Relaxed structures: GeO2

A uniaxial stress strained GeO2 along [1-100]. Positive strain is tensile. The atoms and the rest of the lattice relaxed, so that the only stress is the imposed one.

GeO2 (P3121), relaxed in mBEEF (VASP):
{"group": "P3_121", "cell": {"a": 5.079, "c": 5.677}, "sites": [["Ge", "3a", 0, 0.4591, "2/3"], ["O", "6c", 0.1092, 0.7077, 0.4288]]}

GeO2 (P3121), -1.6% uniaxial strain along [1-100], relaxed in r2SCAN (our DFT code):
{"group": "C2", "cell": {"a": 8.502, "b": 5.013, "c": 5.688, "beta": 90.02}, "sites": [["Ge", "2a", 0, 0.5477, 0], ["Ge", "4c", 0.2244, 0.2251, 0.3348], ["O", "4c", 0.0428, 0.3508, 0.2457], ["O", "4c", 0.1546, 0.7528, 0.9127], ["O", "4c", 0.1948, 0.8974, 0.4267]]}

GeO2 (P3121), -1.6% uniaxial strain along [1-100], relaxed in PBEsol (our DFT code):
{"group": "C2", "cell": {"a": 8.505, "b": 5.015, "c": 5.705, "beta": 90.02}, "sites": [["Ge", "2b", 0, 0.5476, 0.5], ["Ge", "4c", 0.2245, 0.2251, 0.8349], ["O", "4c", 0.0411, 0.3508, 0.7479], ["O", "4c", 0.1555, 0.7555, 0.4148], ["O", "4c", 0.1936, 0.8948, 0.9245]]}

GeO2 (P3121), -0.8% uniaxial strain along [1-100], relaxed in r2SCAN (our DFT code):
{"group": "C2", "cell": {"a": 8.571, "b": 5.001, "c": 5.682, "beta": 90.0}, "sites": [["Ge", "2a", 0, 0.5483, 0], ["Ge", "4c", 0.2249, 0.2253, 0.3341], ["O", "4c", 0.0446, 0.3503, 0.2446], ["O", "4c", 0.1531, 0.754, 0.9115], ["O", "4c", 0.1964, 0.8962, 0.425]]}

GeO2 (P3121), -0.8% uniaxial strain along [1-100], relaxed in PBEsol (our DFT code):
{"group": "C2", "cell": {"a": 8.574, "b": 5.003, "c": 5.699, "beta": 90.0}, "sites": [["Ge", "2b", 0, 0.5482, 0.5], ["Ge", "4c", 0.225, 0.2254, 0.8341], ["O", "4c", 0.0429, 0.3501, 0.7468], ["O", "4c", 0.1539, 0.7568, 0.4136], ["O", "4c", 0.1953, 0.8936, 0.9228]]}

GeO2 (P3121), -0.8% uniaxial strain along [1-100], relaxed in mBEEF (VASP):
{"group": "C2", "cell": {"a": 8.63, "b": 5.101, "c": 5.708, "beta": 90.29}, "sites": [["Ge", "2a", 0, 0.5403, 0], ["Ge", "4c", 0.2293, 0.2289, 0.3357], ["O", "4c", 0.0514, 0.3485, 0.2401], ["O", "4c", 0.1486, 0.743, 0.9054], ["O", "4c", 0.1976, 0.9095, 0.4301]]}

GeO2 (P3121), +0.8% uniaxial strain along [1-100], relaxed in r2SCAN (our DFT code):
{"group": "C2", "cell": {"a": 8.709, "b": 4.975, "c": 5.668, "beta": 90.0}, "sites": [["Ge", "2b", 0, 0.5496, 0.5], ["Ge", "4c", 0.2261, 0.2257, 0.8326], ["O", "4c", 0.0484, 0.3491, 0.7423], ["O", "4c", 0.15, 0.7568, 0.4087], ["O", "4c", 0.1998, 0.8935, 0.9213]]}

GeO2 (P3121), +0.8% uniaxial strain along [1-100], relaxed in PBEsol (our DFT code):
{"group": "C2", "cell": {"a": 8.712, "b": 4.977, "c": 5.685, "beta": 90.0}, "sites": [["Ge", "2b", 0, 0.5495, 0.5], ["Ge", "4c", 0.2262, 0.2258, 0.8326], ["O", "4c", 0.0466, 0.3488, 0.7445], ["O", "4c", 0.1508, 0.7598, 0.4109], ["O", "4c", 0.1989, 0.8909, 0.9191]]}

GeO2 (P3121), +0.8% uniaxial strain along [1-100], relaxed in mBEEF (VASP):
{"group": "C2", "cell": {"a": 8.769, "b": 5.079, "c": 5.683, "beta": 90.16}, "sites": [["Ge", "2b", 0, 0.4598, 0.5], ["Ge", "4c", 0.229, 0.7701, 0.1666], ["O", "4c", 0.0534, 0.6531, 0.2615], ["O", "4c", 0.1471, 0.2562, 0.5942], ["O", "4c", 0.2001, 0.0907, 0.0697]]}

GeO2 (P3121), +1.6% uniaxial strain along [1-100], relaxed in r2SCAN (our DFT code):
{"group": "C2", "cell": {"a": 8.778, "b": 4.963, "c": 5.66, "beta": 90.02}, "sites": [["Ge", "2b", 0, 0.5503, 0.5], ["Ge", "4c", 0.2268, 0.2258, 0.8318], ["O", "4c", 0.0503, 0.3486, 0.741], ["O", "4c", 0.1484, 0.7584, 0.4072], ["O", "4c", 0.2015, 0.8921, 0.9193]]}

GeO2 (P3121), +1.6% uniaxial strain along [1-100], relaxed in PBEsol (our DFT code):
{"group": "C2", "cell": {"a": 8.781, "b": 4.963, "c": 5.677, "beta": 90.01}, "sites": [["Ge", "2b", 0, 0.5502, 0.5], ["Ge", "4c", 0.2268, 0.2259, 0.8318], ["O", "4c", 0.0484, 0.3482, 0.7433], ["O", "4c", 0.1492, 0.7614, 0.4094], ["O", "4c", 0.2007, 0.8894, 0.9171]]}

GeO2 (P3121), +1.6% uniaxial strain along [1-100], other dimensions held, relaxed in r2SCAN (our DFT code):
{"group": "C2", "cell": {"a": 8.778, "b": 4.988, "c": 5.675, "beta": 90.0}, "sites": [["Ge", "2a", 0, 0.4513, 0], ["Ge", "4c", 0.2271, 0.7736, 0.6678], ["O", "4c", 0.0508, 0.6515, 0.7594], ["O", "4c", 0.1484, 0.2444, 0.0931], ["O", "4c", 0.2012, 0.1049, 0.5786]]}

GeO2 (P3121), +1.6% uniaxial strain along [1-100], other dimensions held, relaxed in PBEsol (our DFT code):
{"group": "C2", "cell": {"a": 8.781, "b": 4.99, "c": 5.692, "beta": 90.0}, "sites": [["Ge", "2a", 0, 0.4514, 0], ["Ge", "4c", 0.2271, 0.7735, 0.6678], ["O", "4c", 0.0489, 0.6518, 0.7571], ["O", "4c", 0.1491, 0.2415, 0.0908], ["O", "4c", 0.2003, 0.1075, 0.5809]]}

GeO2 (P3121), +1.6% uniaxial strain along [1-100], other dimensions held, relaxed in mBEEF (VASP):
{"group": "C2", "cell": {"a": 8.839, "b": 5.023, "c": 5.654, "beta": 90.0}, "sites": [["Ge", "2a", 0, 0.4564, 0], ["Ge", "4c", 0.2293, 0.7709, 0.6672], ["O", "4c", 0.0549, 0.6527, 0.7617], ["O", "4c", 0.1456, 0.2507, 0.0959], ["O", "4c", 0.2018, 0.0975, 0.5761]]}
